Relaxed structures: RuPt2AgCu4

In RuPt2AgCu4, every Cu atom was replaced by Al, Rh, Ir or Au. Each began in the structure of RuPt2AgCu4, and the atoms and the lattice relaxed within its symmetry.

RuPt2AgAl4 (R-3m), relaxed in PBEsol (VASP):
{"group": "R-3m", "cell": {"a": 4.292, "c": 21.362}, "sites": [["Ag", "3a", 0, 0, 0], ["Al", "6c", 0, 0, 0.1286], ["Al", "6c", 0, 0, 0.3788], ["Pt", "6c", 0, 0, 0.2489], ["Ru", "3b", 0, 0, 0.5]]}

RuPt2AgRh4 (R-3m), spin-polarized, unstable to distortion according to a learned potential, relaxed in PBEsol (VASP):
{"group": "R-3m", "cell": {"a": 4.344, "c": 21.328}, "sites": [["Ag", "3a", 0, 0, 0], ["Pt", "6c", 0, 0, 0.2481], ["Rh", "6c", 0, 0, 0.1254], ["Rh", "6c", 0, 0, 0.3763], ["Ru", "3b", 0, 0, 0.5]]}

RuPt2AgIr4 (R-3m), spin-polarized, unstable to distortion according to a learned potential, relaxed in PBEsol (VASP):
{"group": "R-3m", "cell": {"a": 4.369, "c": 21.555}, "sites": [["Ag", "3a", 0, 0, 0], ["Ir", "6c", 0, 0, 0.1194], ["Ir", "6c", 0, 0, 0.3783], ["Pt", "6c", 0, 0, 0.244], ["Ru", "3b", 0, 0, 0.5]]}

RuPt2AgAu4 (R-3m), spin-polarized, unstable to distortion according to a learned potential, relaxed in PBEsol (VASP):
{"group": "R-3m", "cell": {"a": 4.502, "c": 21.968}, "sites": [["Ag", "3a", 0, 0, 0], ["Au", "6c", 0, 0, 0.1246], ["Au", "6c", 0, 0, 0.375], ["Pt", "6c", 0, 0, 0.2479], ["Ru", "3b", 0, 0, 0.5]]}

RuPt2AgIr4 (R-3m), held on the lattice of RuPt2AgCu4, spin-polarized, relaxed in r2SCAN (VASP):
{"group": "R-3m", "cell": {"a": 4.244, "c": 20.771}, "sites": [["Ag", "3a", 0, 0, 0], ["Ir", "6c", 0, 0, 0.1254], ["Ir", "6c", 0, 0, 0.3754], ["Pt", "6c", 0, 0, 0.2491], ["Ru", "3b", 0, 0, 0.5]]}

RuPt2AgIr4 (R-3m), held on the lattice of RuPt2AgCu4, spin-polarized, relaxed in PBEsol (VASP):
{"group": "R-3m", "cell": {"a": 4.215, "c": 20.588}, "sites": [["Ag", "3a", 0, 0, 0], ["Ir", "6c", 0, 0, 0.1225], ["Ir", "6c", 0, 0, 0.375], ["Pt", "6c", 0, 0, 0.2466], ["Ru", "3b", 0, 0, 0.5]]}
